Cubic Pd3Ag2S from first principles

The starting structure is a calculated one from the Materials Cloud three-dimensional crystals database, as copied in the data set Massive Atomic Diversity.

Method
Structure relaxed by r2SCAN in the program VASP. Relaxed separately: PBEsol (VASP) and the machine-learned potential PET-OMAD-S.

Computing times, on virtual CPUs of a shared Intel Xeon server
Method | k-points | One run
r2SCAN (VASP) | 5×5×5 | 2.2 min on 6 CPUs
PBEsol (VASP) | 5×5×5 | 4.6 min on 2 CPUs
TASK (VASP) | 5×5×5 | 3 min on 4 CPUs
PET-OMAD-S | n/a | under 1 s on 1 CPU
One run is the wall time to compute the 24-atom cell from scratch, at fixed geometry with those k-points, plus any analysis of its bands, orbitals and charges, which differs between methods.

The formation energy's elemental references include the S8 molecule. The density of states is a broadened average over interpolated bands, and can be 20% or more from the value at the Fermi level itself.

Structure
Cubic, P4132 (No. 213), with a = 7.288 Å
S 4a (0.375, 0.375, 0.375)
Pd 12d (0.125, 0.195, 0.445)
Ag 8c (0.059, 0.059, 0.059)

Stability
At 0 K, PET-OMAD-S finds no imaginary vibration at the zone centre.

Properties
Property | Method and value
Formation energy (eV/atom) | r2SCAN gives −0.238, PBEsol gives −0.215, PET-OMAD-S gives −0.220
Volume per atom (Å³) | r2SCAN gives 16.13, PBEsol gives 15.52, PET-OMAD-S gives 15.51
Bulk modulus (GPa) | PET-OMAD-S gives 129
Density of states within 0.4 eV of E_F (states/eV per atom) | r2SCAN gives 0.32, PBEsol gives 0.34

It has no band gap in r2SCAN.

Experiment
The measured lattice constant a is 7.2292 Å at 293 K (Yoshida et al., 2017; one of 2 reports), while r2SCAN gives 7.288 Å. The measured volume per atom is 15.86 Å³ (Kushwaha et al., 2026), while r2SCAN gives 16.13 Å³.